Relaxed structures: CmCl3

In CmCl3, a fraction x of the Cm atoms was replaced by La. Every composition used one cell of 8 atoms with 2 of these sites, and the atoms and the lattice relaxed.

CmCl3 (P63/m), spin-polarized, relaxed in PBEsol (VASP):
{"group": "P6_3/m", "cell": {"a": 7.321, "c": 4.114}, "sites": [["Cl", "6h", 0.0861, 0.6976, 0.75], ["Cm", "2c", "1/3", "2/3", 0.25]]}

CmCl3 (P63/m), spin-polarized, relaxed in r2SCAN (VASP):
{"group": "P6_3/m", "cell": {"a": 7.427, "c": 4.182}, "sites": [["Cl", "6h", 0.0866, 0.697, 0.75], ["Cm", "2c", "1/3", "2/3", 0.25]]}

CmCl3 (P63/m), spin-polarized, relaxed in MS0 (VASP):
{"group": "P6_3/m", "cell": {"a": 7.451, "c": 4.177}, "sites": [["Cl", "6h", 0.0876, 0.6964, 0.75], ["Cm", "2c", "1/3", "2/3", 0.25]]}

CmCl3 (P63/m), spin-polarized, relaxed in HSE06 (VASP):
{"group": "P6_3/m", "cell": {"a": 7.467, "c": 4.182}, "sites": [["Cl", "6h", 0.0869, 0.6954, 0.75], ["Cm", "2c", "1/3", "2/3", 0.25]]}

LaCmCl6 (P-6), spin-polarized, relaxed in r2SCAN (VASP):
{"group": "P-6", "cell": {"a": 7.473, "c": 4.284}, "sites": [["Cl", "3j", 0.0596, 0.4247, 0], ["Cl", "3k", 0.2811, 0.2527, 0.5], ["Cm", "1d", "1/3", "2/3", 0.5], ["La", "1a", 0, 0, 0]]}

LaCmCl6 (P-6), spin-polarized, relaxed in MS0 (VASP):
{"group": "P-6", "cell": {"a": 7.49, "c": 4.294}, "sites": [["Cl", "3j", 0.0609, 0.425, 0], ["Cl", "3k", 0.2798, 0.2526, 0.5], ["Cm", "1d", "1/3", "2/3", 0.5], ["La", "1a", 0, 0, 0]]}

LaCmCl6 (P-6), spin-polarized, relaxed in HSE06 (VASP):
{"group": "P-6", "cell": {"a": 7.495, "c": 4.288}, "sites": [["Cl", "3j", 0.0612, 0.4246, 0], ["Cl", "3k", 0.2783, 0.2517, 0.5], ["Cm", "1d", "1/3", "2/3", 0.5], ["La", "1a", 0, 0, 0]]}

LaCl3 (P63/m), relaxed in PBEsol (VASP):
{"group": "P6_3/m", "cell": {"a": 7.429, "c": 4.31}, "sites": [["Cl", "6h", 0.0859, 0.6976, 0.75], ["La", "2c", "1/3", "2/3", 0.25]]}

LaCl3 (P63/m), relaxed in MS0 (VASP):
{"group": "P6_3/m", "cell": {"a": 7.549, "c": 4.387}, "sites": [["Cl", "6h", 0.0862, 0.6957, 0.75], ["La", "2c", "1/3", "2/3", 0.25]]}

LaCl3 (P63/m), relaxed in HSE06 (VASP):
{"group": "P6_3/m", "cell": {"a": 7.549, "c": 4.365}, "sites": [["Cl", "6h", 0.0865, 0.6949, 0.75], ["La", "2c", "1/3", "2/3", 0.25]]}
